Relaxed structures: AuAg

The amount of Cd in AuAg was varied, by putting it in place of one Au atom in cells of 32, 16 and 8 atoms. In each cell the atoms and the lattice relaxed.

Cd substituting for Au in AuAg (R-3m), 6.25% Cd, relaxed in PBE (VASP):
{"group": "R-3m", "cell": {"a": 11.751, "c": 14.408}, "sites": [["Ag", "3b", 0, 0, 0.5], ["Ag", "9d", 0, 0.5, 0.5], ["Ag", "18g", 0, 0.2498, 0.5], ["Ag", "18h", 0.0836, 0.1673, 0.1679], ["Au", "9e", 0, 0.5, 0], ["Au", "18f", 0, 0.2503, 0], ["Au", "18h", 0.0833, 0.1666, 0.6661], ["Cd", "3a", 0, 0, 0]]}

Cd substituting for Au in AuAg (R-3m), 12.5% Cd, relaxed in PBE (VASP):
{"group": "R-3m", "cell": {"a": 5.898, "c": 28.677}, "sites": [["Ag", "6c", 0, 0, 0.2501], ["Ag", "18h", 0.0007, 0.5003, 0.2494], ["Au", "3b", 0, 0, 0.5], ["Au", "9d", 0, 0.5, 0.5], ["Au", "9e", 0, 0.5, 0], ["Cd", "3a", 0, 0, 0]]}

Cd substituting for Au in AuAg (R-3m), 25% Cd, relaxed in PBE (VASP) (doubtful):
{"group": "R-3m", "cell": {"a": 5.89, "c": 14.507}, "sites": [["Ag", "3b", 0, 0, 0.5], ["Ag", "9d", 0, 0.5, 0.5], ["Au", "9e", 0, 0.5, 0], ["Cd", "3a", 0, 0, 0]]}
